Relaxed structures: Sc3Sb2S

Films of Sc3Sb2S were cut with (10-10) or (11-20) faces. Each has the bulk's composition, and bare surfaces. Indices refer to the conventional cell of the ordered crystal (P-3m1). On the cubic axes of the simpler crystal in which S and Sb aren't told apart, (10-10) is of the type {211} and (11-20) is of the type {110}. The in-plane lattice was held at the bulk's, and all atoms relaxed.

The (10-10) surface of Sc3Sb2S (P-3m1), 13.6 Å film, relaxed in r2SCAN:
24
Lattice="3.9818 0 0 0 9.9083 0 0 0 25.4334" pbc="T T F"
Sb 0 2.397 6.227
Sc 0 5.418 6.729
Sc 1.991 0.494 7.357
S 1.991 4.853 8.047
Sb 0 8.18 8.131
Sc 0 3.449 9.026
Sb 1.991 1.632 9.931
Sc 1.991 6.576 9.873
Sc 0 9.726 10.844
S 0 5.029 11.064
Sc 1.991 3.538 12.175
Sb 1.991 8.215 12.235
Sb 0 1.694 13.199
Sc 0 6.37 13.258
S 1.991 4.879 14.369
Sc 1.991 0.182 14.59
Sb 0 8.276 15.502
Sc 0 3.332 15.561
Sc 1.991 6.46 16.408
Sb 1.991 1.729 17.302
S 0 5.055 17.387
Sc 0 9.414 18.076
Sc 1.991 4.49 18.704
Sb 1.991 7.511 19.207

The (10-10) surface of Sc3Sb2S (P-3m1), 13.6 Å film, relaxed in PBEsol:
24
Lattice="3.9157 0 0 0 9.8351 0 0 0 25.4334" pbc="T T F"
Sb 0 2.401 6.32
Sc 0 5.416 6.815
Sc 1.958 0.468 7.455
S 1.958 4.796 8.108
Sb 0 8.101 8.199
Sc 0 3.435 9.105
Sb 1.958 1.61 9.998
Sc 1.958 6.472 9.975
Sc 0 9.586 10.841
S 0 4.997 11.088
Sc 1.958 3.554 12.171
Sb 1.958 8.161 12.299
Sb 0 1.674 13.134
Sc 0 6.281 13.262
S 1.958 4.838 14.346
Sc 1.958 0.249 14.593
Sb 0 8.225 15.436
Sc 0 3.364 15.458
Sc 1.958 6.4 16.328
Sb 1.958 1.734 17.234
S 0 5.04 17.325
Sc 0 9.367 17.978
Sc 1.958 4.419 18.619
Sb 1.958 7.434 19.113

The (11-20) surface of Sc3Sb2S (P-3m1), 7.8 Å film, relaxed in r2SCAN:
24
Lattice="9.9083 0 0 0 6.8967 0 0 0 18.8733" pbc="T T F"
Sb 8.05 1.111 6.121
Sb 1.858 5.786 6.121
Sc 0 3.448 6.523
S 4.954 3.448 6.635
Sc 3.539 1.181 6.825
Sc 6.37 5.715 6.825
Sc 0 0 8.13
Sc 6.431 2.247 8.364
Sc 3.477 4.649 8.364
Sb 1.655 2.365 8.495
Sb 8.253 4.532 8.495
S 4.954 0 8.566
S 4.954 3.448 10.307
Sb 8.253 1.083 10.378
Sb 1.655 5.813 10.378
Sc 3.477 1.201 10.509
Sc 6.431 5.696 10.509
Sc 0 3.448 10.744
Sc 6.37 2.267 12.048
Sc 3.539 4.63 12.048
S 4.954 0 12.238
Sc 0 0 12.351
Sb 1.858 2.338 12.752
Sb 8.05 4.559 12.752

The (11-20) surface of Sc3Sb2S (P-3m1), 7.8 Å film, relaxed in PBEsol:
24
Lattice="9.8351 0 0 0 6.7822 0 0 0 18.8733" pbc="T T F"
Sb 7.985 1.092 6.163
Sb 1.85 5.69 6.163
Sc 0 3.391 6.545
S 4.918 3.391 6.649
Sc 3.524 1.18 6.86
Sc 6.311 5.602 6.86
Sc 0 0 8.147
Sc 6.351 2.207 8.404
Sc 3.484 4.575 8.404
Sb 1.639 2.338 8.523
Sb 8.196 4.444 8.523
S 4.918 0 8.583
S 4.918 3.391 10.29
Sb 8.196 1.053 10.35
Sb 1.639 5.729 10.35
Sc 3.484 1.184 10.469
Sc 6.351 5.598 10.469
Sc 0 3.391 10.726
Sc 6.311 2.211 12.014
Sc 3.524 4.571 12.014
S 4.918 0 12.225
Sc 0 0 12.328
Sb 1.85 2.299 12.71
Sb 7.985 4.483 12.71
